Crystal record: Mn2CoS5O (Cm)

Mn2CoS5O was built from Mn2CoO6 (C2/m) by replacing 83.3% of the O by S in an ordered pattern.

r2SCAN+rVV10: meta-GGA DFT (our DFT code), gave the structure
HSE06: hybrid DFT (our DFT code), at the r2SCAN+rVV10 geometry
rVV10: plane-wave DFT (our DFT code), relaxed for itself

Computing times, on virtual CPUs of a shared AMD EPYC server
Method | k-points | One run
r2SCAN+rVV10 (our DFT code) | 12×6×12 | 3.6 min on 4 CPUs
r2SCAN+rVV10 (VASP) | 12×6×12 | not given
rVV10 (our DFT code) | 12×6×12 | 3.9 min on 2 CPUs
HSE06 (our DFT code) | 11×6×11 | 2.7 min on 16 CPUs
HSE12s (our DFT code) | 7×4×7 | 1.9 min on 8 CPUs
PBEsol+DMFT (w2dynamics) | 12×6×12 | not given
One run is the wall time to compute the 9-atom cell from scratch, at fixed geometry with those k-points, plus any analysis of its bands, orbitals and charges, which differs between methods. DMFT's k-points and times are for primitive cells, which can have fewer atoms, and one run covers its bands and all the iterations of its loop.

r2SCAN+rVV10 tends to overstate a metal's moments. The formation energy's elemental references include antiferromagnetic fcc Mn and the S8 molecule. HSE06 tends to make a metal's bands too wide and its moments too large, so a GGA is often nearer to measurement. The density of states is a broadened average over interpolated bands, and can be 20% or more from the value at the Fermi level itself. Bulk Mn2CoS5O was computed with parallel spins. At its relaxed geometry under rVV10, the lower of two antiparallel starts ends within 15 meV per magnetic atom, so the true order is left open.

The crystal is monoclinic (Cm). Its primitive cell in POSCAR format:
Mn2CoS5O
1.0
0 3.1946 0
-2.0636 0 6.5109
7.3167 -1.5973 -0.1586
S O Mn Co
5 1 2 1
Direct
0.1666 0.085 0.3331
0.8454 0.9402 0.6908
0.1585 0.5695 0.3169
0.825 0.4407 0.6499
0.4945 0.7716 0.9891
0.5228 0.1896 0.0456
0.3283 0.6867 0.6566
0.6526 0.3176 0.3051
0.0064 0.999 0.0128

Method | Formation energy (eV/atom) | Spin moment per atom (μB) | Volume per atom (Å³) | Density of states within 0.4 eV of E_F (states/eV per atom)
r2SCAN+rVV10 | −0.806 | 0.59 | 16.79 | 0.45
HSE06 | n/a | 0.58 | n/a | 0.22
rVV10 | −0.692 | 0.59 | 17.06 | 0.55

It has no band gap in r2SCAN+rVV10, and the states at the Fermi level are mainly S p and Co d. It has none in HSE06 either. Dynamical mean-field theory (PBEsol+DMFT in w2dynamics; U = 8.1 eV and J = 0.88 eV on Co d; U = 6.8 eV and J = 0.76 eV on Mn d; a static U of 8 eV on O p and 3 eV on S p) describes the paramagnet at 600 K. Such results depend on U and J, and some true Mott insulators stay metals. The paramagnet is a metal whose carriers scatter off the localised d electrons of Mn, so no mass enhancement is given. It has unscreened d moments of up to 3.1 μB.

Its r2SCAN+rVV10 energy of mixing from Mn2CoO6 and Mn2CoS6 in the C2/m structure is +77 meV/atom.